Relaxed structures: Cs2PdC2

In Cs2PdC2, one C atom in 12 was replaced by B or Ga. All runs used one cell of 30 atoms, in which the atoms and the lattice relaxed.

Cs2PdC2 (P-3m1), relaxed in r2SCAN:
{"group": "P-3m1", "cell": {"a": 5.674, "c": 5.285}, "sites": [["C", "2c", 0, 0, 0.3806], ["Cs", "2d", "1/3", "2/3", 0.725], ["Pd", "1a", 0, 0, 0]]}

B substituting for C in Cs2PdC2 (P-3m1), 1 in 12, spin-polarized, relaxed in r2SCAN:
{"group": "P31m", "cell": {"a": 9.879, "c": 10.61}, "sites": [["B", "1a", 0, 0, 0.3123], ["C", "1a", 0, 0, 0.1796], ["C", "1a", 0, 0, 0.6912], ["C", "1a", 0, 0, 0.8104], ["C", "2b", "1/3", "2/3", 0.1913], ["C", "2b", "1/3", "2/3", 0.3103], ["C", "2b", "1/3", "2/3", 0.6913], ["C", "2b", "1/3", "2/3", 0.8103], ["Cs", "3c", 0, 0.3364, 0.8634], ["Cs", "3c", 0, 0.3401, 0.3621], ["Cs", "3c", 0, 0.6658, 0.1388], ["Cs", "3c", 0, 0.6664, 0.6352], ["Pd", "1a", 0, 0, 0.5016], ["Pd", "1a", 0, 0, 0.997], ["Pd", "2b", "1/3", "2/3", 0.0008], ["Pd", "2b", "1/3", "2/3", 0.5009]]}

B substituting for C in Cs2PdC2 (P-3m1), 1 in 12, spin-polarized, relaxed in LDA:
{"group": "P31m", "cell": {"a": 9.487, "c": 10.464}, "sites": [["B", "1a", 0, 0, 0.6877], ["C", "1a", 0, 0, 0.1893], ["C", "1a", 0, 0, 0.31], ["C", "1a", 0, 0, 0.8214], ["C", "2b", "1/3", "2/3", 0.189], ["C", "2b", "1/3", "2/3", 0.3097], ["C", "2b", "1/3", "2/3", 0.6891], ["C", "2b", "1/3", "2/3", 0.8097], ["Cs", "3c", 0, 0.3338, 0.3661], ["Cs", "3c", 0, 0.3345, 0.8623], ["Cs", "3c", 0, 0.6607, 0.6356], ["Cs", "3c", 0, 0.6638, 0.1351], ["Pd", "1a", 0, 0, 0.0037], ["Pd", "1a", 0, 0, 0.4979], ["Pd", "2b", "1/3", "2/3", 0.4993], ["Pd", "2b", "1/3", "2/3", 0.9994]]}

Ga substituting for C in Cs2PdC2 (P-3m1), 1 in 12, spin-polarized, relaxed in r2SCAN:
30
Lattice="-8.6893 5.0304 0.0098 -8.6893 -5.0304 -0.0098 0 0.0228 10.5455" pbc="T T T"
Pd -11.58 -0.019 0.045
Pd -5.829 -0.019 0.045
Cs -8.705 -1.585 1.376
Cs -11.801 3.196 1.425
Cs -5.608 3.196 1.425
C -8.705 3.8 1.462
C -11.587 -0.041 2.06
C -5.823 -0.041 2.06
Ga -8.705 5.018 2.873
C -11.627 -0.003 3.32
C -5.782 -0.003 3.32
Cs -8.705 1.506 3.835
Cs -11.727 -3.222 4.016
Cs -5.682 -3.222 4.016
Pd -8.705 -4.741 5.255
Pd -11.665 0.058 5.332
Pd -5.744 0.058 5.332
Cs -14.592 -1.595 6.762
Cs -2.817 -1.595 6.762
Cs -8.705 -1.446 6.847
C -8.705 -4.769 7.257
C -11.661 0.086 7.33
C -5.748 0.086 7.33
C -8.705 -4.651 8.521
C -11.612 0.063 8.591
C -5.797 0.063 8.591
Cs -11.66 -3.262 9.076
Cs -5.749 -3.262 9.076
Cs -8.705 1.746 9.353
Pd -8.705 -4.995 10.508

Ga substituting for C in Cs2PdC2 (P-3m1), 1 in 12, spin-polarized, relaxed in LDA:
30
Lattice="-8.3386 4.8334 0.0205 -8.3386 -4.8334 -0.0205 0 0.0448 10.3894" pbc="T T T"
Pd -11.102 -0.025 0.048
Pd -5.604 -0.025 0.048
Cs -8.353 -1.526 1.338
Cs -11.343 3.055 1.398
Cs -5.363 3.055 1.398
C -8.353 3.622 1.428
C -11.113 -0.043 2.024
C -5.594 -0.043 2.024
Ga -0.015 0.011 2.794
C -11.16 0.004 3.282
C -5.546 0.004 3.282
Cs -8.353 1.465 3.798
Cs -11.243 -3.087 3.996
Cs -5.464 -3.087 3.996
Pd -8.353 -4.53 5.146
Pd -11.203 0.075 5.255
Pd -5.504 0.075 5.255
Cs -14.004 -1.512 6.658
Cs -2.702 -1.512 6.658
Cs -8.353 -1.365 6.737
C -8.353 -4.564 7.108
C -11.195 0.105 7.216
C -5.511 0.105 7.216
C -8.353 -4.453 8.371
C -11.141 0.08 8.475
C -5.566 0.08 8.475
Cs -11.193 -3.113 8.952
Cs -5.513 -3.113 8.952
Cs -8.353 1.692 9.216
Pd -8.353 -4.763 10.324
